Trigonal Mo2VS4Se2 from first principles

The starting structure is a calculated one from the Alexandria database (agm004562621).

We optimised the atoms and lattice with plane-wave rev-vdW-DF2 in VASP, keeping the symmetry. We then ran r2SCAN+D3(BJ) (VASP) on the result.

Computing times, on virtual CPUs of a shared Intel Xeon server
Method | k-points | One run
rev-vdW-DF2 (VASP) | 11×11×2 | not given
r2SCAN+D3(BJ) (VASP) | 11×11×2 | not given
rMGGAC (VASP) | 11×11×2 | not given
sX-LDA (VASP) | 6×6×1 | not given
HSE06+D3(BJ) (VASP) | 10×10×2 | not given
PBEsol+DMFT (w2dynamics) | 12×12×2 | 23 min on 8 CPUs
One run is the wall time to compute the 9-atom cell from scratch, at fixed geometry with those k-points, plus any analysis of its bands, orbitals and charges, which differs between methods. HSE06+D3(BJ) (VASP) takes its exact exchange from every second k-point along each axis. DMFT's k-points and times are for primitive cells, which can have fewer atoms, and one run covers its bands and all the iterations of its loop.

A machine-learned potential finds that this structure, once disturbed, distorts and gains at least 10 meV per atom. The formation energy's elemental references include the S8 molecule. The density of states is a broadened average over interpolated bands, and can be 20% or more from the value at the Fermi level itself. The spins were started parallel, and another order may lie lower.

Property | rev-vdW-DF2 | r2SCAN+D3(BJ)
Band gap (eV) | 0.00 | 0.23
Formation energy (eV/atom) | −0.912 | n/a
Spin moment per atom (μB) | 0.09 | 0.11
Volume per atom (Å³) | 19.04 | n/a
Density of states at E_F (states/eV per atom) | 0.20 | n/a

It has no band gap in rev-vdW-DF2, and the states at the Fermi level are mainly V d. Dynamical mean-field theory (PBEsol+DMFT in w2dynamics; U = 3.2 eV and J = 0.53 eV on Mo d; U = 4.9 eV and J = 0.64 eV on V d; a static U of 3 eV on S p and 3 eV on Se p) describes the paramagnet at 600 K. Such results depend on U and J, and some true Mott insulators stay metals. The paramagnet is a metal whose quasiparticles are damped, so its mass enhancement is rough. It has a mass enhancement of 1.5 and no large unscreened d moment.

The crystal is trigonal (P3m1). Its primitive cell in POSCAR format:
Mo2VS4Se2
1.0
3.2067 0 0
-1.6034 2.7771 0
0 0 19.2464
S V Se Mo
4 1 2 2
Direct
0 0 0.5918
0 0 0.7535
0.3333 0.6667 0.273
0.3333 0.6667 0.4346
0 0 0.9987
0.3333 0.6667 0.0834
0.3333 0.6667 0.9141
0 0 0.3538
0.3333 0.6667 0.6727